Relaxed structures: CsClF6

In CsClF6, a fraction x of the Cl atoms was replaced by Br. Every composition used one cell of 16 atoms with 2 of these sites, and the atoms and the lattice relaxed.

CsClF6 (R-3), relaxed in PBEsol (GPAW):
{"group": "R-3", "cell": {"a": 7.831, "c": 7.85}, "sites": [["Cl", "3b", 0, 0, 0.5], ["Cs", "3a", 0, 0, 0], ["F", "18f", 0.0621, 0.2096, 0.6336]]}

CsClF6 (R-3), relaxed in LDA (SIESTA):
{"group": "R-3", "cell": {"a": 7.318, "c": 7.38}, "sites": [["Cl", "3b", 0, 0, 0.5], ["Cs", "3a", 0, 0, 0], ["F", "18f", 0.0372, 0.2167, 0.6422]]}

Cs2BrClF12 (R-3), relaxed in PBEsol (GPAW):
{"group": "R-3", "cell": {"a": 7.916, "c": 15.853}, "sites": [["Br", "3a", 0, 0, 0], ["Cl", "3b", 0, 0, 0.5], ["Cs", "6c", 0, 0, 0.2513], ["F", "18f", 0.0633, 0.2078, 0.4338], ["F", "18f", 0.0718, 0.2192, 0.9298]]}

Cs2BrClF12 (R-3), relaxed in r2SCAN (VASP):
{"group": "R-3", "cell": {"a": 7.783, "c": 15.794}, "sites": [["Br", "3a", 0, 0, 0], ["Cl", "3b", 0, 0, 0.5], ["Cs", "6c", 0, 0, 0.2511], ["F", "18f", 0.0454, 0.2065, 0.4337], ["F", "18f", 0.0528, 0.217, 0.9302]]}

Cs2BrClF12 (R-3), relaxed in LDA (SIESTA):
{"group": "R-3", "cell": {"a": 7.375, "c": 14.852}, "sites": [["Br", "3a", 0, 0, 0], ["Cl", "3b", 0, 0, 0.5], ["Cs", "6c", 0, 0, 0.2515], ["F", "18f", 0.0374, 0.2154, 0.4293], ["F", "18f", 0.0394, 0.2247, 0.9251]]}

CsBrF6 (R-3), relaxed in HSE06 (VASP):
{"group": "R-3", "cell": {"a": 8.063, "c": 8.165}, "sites": [["Br", "3b", 0, 0, 0.5], ["Cs", "3a", 0, 0, 0], ["F", "18f", 0.0751, 0.2131, 0.6339]]}

CsBrF6 (R-3), relaxed in r2SCAN (VASP):
{"group": "R-3", "cell": {"a": 7.83, "c": 7.959}, "sites": [["Br", "3b", 0, 0, 0.5], ["Cs", "3a", 0, 0, 0], ["F", "18f", 0.0499, 0.215, 0.6387]]}

CsBrF6 (R-3), relaxed in LDA (SIESTA):
{"group": "R-3", "cell": {"a": 7.427, "c": 7.482}, "sites": [["Br", "3b", 0, 0, 0.5], ["Cs", "3a", 0, 0, 0], ["F", "18f", 0.0393, 0.2234, 0.6489]]}
